Relaxed structures: MnFe2NiGe2

In MnFe2NiGe2, every Ni atom was replaced by Co, Cu or Pt. Each began in the structure of MnFe2NiGe2, and the atoms and the lattice relaxed within its symmetry.

MnFe2PtGe2 (P3m1), held on the lattice of MnFe2NiGe2, spin-polarized, relaxed in PBEsol (VASP):
{"group": "P3m1", "cell": {"a": 4.031, "c": 5.011}, "sites": [["Fe", "1a", 0, 0, 0.4949], ["Fe", "1b", "1/3", "2/3", 0.8238], ["Ge", "1b", "1/3", "2/3", 0.3399], ["Ge", "1c", "2/3", "1/3", 0.6904], ["Mn", "1a", 0, 0, 0.97], ["Pt", "1c", "2/3", "1/3", 0.1809]]}
